Ir2CoNiGe8 (I4/mmm)

This crystal was modelled from IrCoGe4 (C2/m) by replacing 50% of the Co by Ni in an ordered pattern.

Structure relaxed by r2SCAN in a DFT program. Relaxed separately: the hybrid HSE06, PBEsol and the machine-learned potential PET-OMat-S.

Computing times, on virtual CPUs of a shared AMD EPYC server
Method | k-points | One run
r2SCAN | 6×6×6 | 63 s on 1 CPU
PBEsol | 6×6×6 | 49 s on 1 CPU
r2SCAN (second run) | 6×6×6 | 39 s on 1 CPU
HSE06 | 6×6×6 | 45 s on 8 CPUs
HSE12s | 6×6×6 | 64 s on 8 CPUs
PET-OMat-S | n/a | under 1 s on 1 CPU
One run is the wall time to compute the 12-atom cell from scratch, at fixed geometry with those k-points, plus any analysis of its bands, orbitals and charges, which differs between methods.

The properties listed below are for a state with no moment on Co or Ni. HSE06 tends to make a metal's bands too wide and its moments too large, so a GGA is often nearer to measurement. The density of states is a broadened average over interpolated bands, and can be 20% or more from the value at the Fermi level itself.

The crystal is tetragonal (I4/mmm). Its primitive cell in extended XYZ format, in Å:
12
Lattice="0 5.7413 0 -5.7408 0 -0.0768 -2.9487 -2.8707 5.8124" pbc="T T T"
Ni 0 0 0
Co -2.87 2.871 -0.038
Ge -4.38 1.421 4.414
Ge -7.222 -1.421 4.376
Ge -1.468 4.292 1.359
Ge -4.31 1.45 1.321
Ge -1.468 1.45 1.359
Ge -4.31 4.292 1.321
Ge -4.38 -1.421 4.414
Ge -7.222 1.421 4.376
Ir -2.91 0 2.887
Ir -5.78 2.871 2.849

Property | r2SCAN | HSE06 | PBEsol | PET-OMat-S
Formation energy (eV/atom) | −0.140 | −0.183 | −0.239 | −0.196
Volume per atom (Å³) | 16.07 | 15.93 | 15.97 | 16.57
Bulk modulus (GPa) | n/a | 148 | 143 | 129
Density of states within 0.4 eV of E_F (states/eV per atom) | 0.30 | 0.23 | 0.34 | n/a

It has no band gap in r2SCAN. It has none in HSE06 or HSE12s either.

At 0 K, r2SCAN finds no imaginary vibration at the zone centre. Its r2SCAN energy of mixing from IrCoGe4 and IrNiGe4 in the P4/mmm structure is −5 meV/atom.